Computed properties of RuPt2NiSi2 (R-3m)

This crystal was derived from CoPt2NiSi2 (R-3m; itself made from NiSi2 by substitution) by replacing Co by Ir, then replacing Ir by Ru.

We optimised the atoms and lattice with plane-wave LDA in our DFT code, keeping the symmetry. We then ran LAK (VASP) on the result. For comparison we relaxed it with the machine-learned potential PET-OMat-S.

Computing times, on virtual CPUs of a shared Intel Xeon (Granite Rapids) server
Method | k-points | One run
LDA (our DFT code) | 13×13×13 | 2.2 min on 2 CPUs
LAK (VASP) | 13×13×13 | not given
PET-OMat-S | n/a | under 1 s on 1 CPU
One run is the wall time to compute the 6-atom cell from scratch, at fixed geometry with those k-points, plus any analysis of its bands, orbitals and charges, which differs between methods.

A machine-learned potential finds that this structure, once disturbed, distorts and gains at least 134 meV per atom. The density of states is a broadened average over interpolated bands, and can be 20% or more from the value at the Fermi level itself. The properties listed below are for a state with no moment on Ni.

Property | LDA | PET-OMat-S | LAK
Formation energy (eV/atom) | −0.093 | −0.101 | n/a
Volume per atom (Å³) | 14.29 | 15.28 | n/a
Density of states at E_F (states/eV per atom) | 0.91 | n/a | 0.64

It has no band gap in LDA, and the states at the Fermi level are mainly Ru d.

At 0 K, PET-OMat-S finds almost no stiffness against one strain.

The crystal is trigonal (R-3m). Its primitive cell in fractional coordinates:
a, b, c = 3.287, 3.287, 9.36 Å; α, β, γ = 100.11°, 100.11°, 60°
Si 0.1195 0.1195 0.3584
Si 0.8805 0.8805 0.6416
Ru 0 0 0
Ni 0.5 0.5 0.5
Pt 0.4043 0.4043 0.213
Pt 0.5957 0.5957 0.787